Computed properties of ScTi6Ta (P-6m2)

ScTi6Ta was modelled from ScTi6Nb (P-6m2; itself made from ZrNi3 by substitution) by replacing Nb by Ta.

How was it computed?
PBEsol: plane-wave DFT (Quantum ESPRESSO), gave the structure
PET-OMAD-S: machine-learned potential, relaxed for itself
r2SCAN+rVV10: meta-GGA DFT (VASP), at the PBEsol geometry
LDA: plane-wave DFT (VASP), relaxed for itself

Computing times, on virtual CPUs of a shared server
Method | k-points | One run
PBEsol (Quantum ESPRESSO) | 7×7×8 | 3.5 min on 8 CPUs
LDA (VASP) | 7×7×8 | not given
r2SCAN+rVV10 (VASP) | 7×7×8 | not given
PET-OMAD-S | n/a | under 1 s on 1 CPU
One run is the wall time to compute the 8-atom cell from scratch, at fixed geometry with those k-points, plus any analysis of its bands, orbitals and charges, which differs between methods.

The density of states is a broadened average over interpolated bands, and can be 20% or more from the value at the Fermi level itself.

Where are the atoms?
data_ScTi6Ta
_symmetry_space_group_name_H-M 'P-6m2'
_symmetry_Int_Tables_number 187
_cell_length_a 5.885
_cell_length_b 5.885
_cell_length_c 4.664
_cell_angle_alpha 90
_cell_angle_beta 90
_cell_angle_gamma 120
loop_
_atom_site_label
_atom_site_fract_x
_atom_site_fract_y
_atom_site_fract_z
Sc1 0.6667 0.3333 0.5
Ti1 0.1669 0.3338 0.5
Ti2 0.3216 0.1608 0
Ta1 0.3333 0.6667 0

What does the calculation predict?
Property | PBEsol | PET-OMAD-S | r2SCAN+rVV10 | LDA
Formation energy (eV/atom) | 0.058 | 0.059 | n/a | 0.055
Volume per atom (Å³) | 17.48 | 17.44 | n/a | 16.88
Bulk modulus (GPa) | n/a | 110 | n/a | n/a
Density of states at E_F (states/eV per atom) | 1.09 | n/a | 0.92 | 1.10

It has no band gap in PBEsol, and the states at the Fermi level are mainly Ti d.

What is known of its stability?
At 0 K, PET-OMAD-S finds no imaginary vibration in a supercell of 64 atoms. In PBEsol it is unstable against its elements.